Relaxed structures: HfZrGe2O8

One point defect at a time was put into HfZrGe2O8: O vacancy (site 2 of 2); Zr-on-Ge antisite (site 1 of 2). The perfect cell has 24 atoms. Its lattice was held, and the atoms relaxed.

A neutral O vacancy (site 2 of 2) in HfZrGe2O8 (I-4), 24-atom cell, relaxed in PBEsol:
23
Lattice="-2.43 -2.43 5.2547 2.43 2.43 5.2547 -4.8599 4.8599 0" pbc="T T T"
Ge -0.234 0.162 0.196
O -3.576 4.056 0.848
Zr -2.449 4.872 2.628
Ge 0.01 2.421 2.655
O -0.85 1.08 3.424
O -3.995 3.693 3.488
O -1.578 -1.13 4.388
O -3.275 1.13 4.395
O -1.571 3.725 4.373
O -3.289 5.99 4.386
Hf -4.952 0.133 5.242
Hf -4.843 4.824 5.208
Ge -2.404 2.422 5.258
O -1.046 1.607 6.085
O -3.699 3.274 6.131
O -1.105 -0.807 7.017
O -3.709 0.776 6.965
O -1.048 3.995 6.987
O -3.716 5.687 7.012
Ge -2.392 4.829 7.845
Zr -0.015 2.331 7.95
O -3.234 3.524 8.716
O -1.617 1.306 8.797

A neutral Zr-on-Ge antisite (site 1 of 2) in HfZrGe2O8 (I-4), 24-atom cell, relaxed in PBEsol:
24
Lattice="-2.43 -2.43 5.2547 2.43 2.43 5.2547 -4.8599 4.8599 0" pbc="T T T"
O -1.202 0.892 0.854
O -3.645 3.904 0.96
Zr -4.86 2.43 2.639
Zr -2.43 4.86 2.677
O -0.862 1.123 3.487
O -3.943 3.869 3.609
O -1.462 -1.243 4.317
O -3.397 1.243 4.317
O -1.553 3.655 4.383
O -3.307 6.065 4.383
Hf -0.002 0.062 5.249
Hf 0.002 4.798 5.249
Ge -7.243 2.424 5.261
Ge -2.477 2.436 5.261
O -1.228 1.538 6.109
O -3.645 3.386 6.215
O -0.979 3.941 6.931
O -3.881 5.779 6.931
O -1.133 -0.869 6.987
O -3.727 0.869 6.987
Zr 0 2.43 7.84
Ge -2.43 0 7.86
O -1.568 1.307 8.742
O -3.347 3.421 8.864
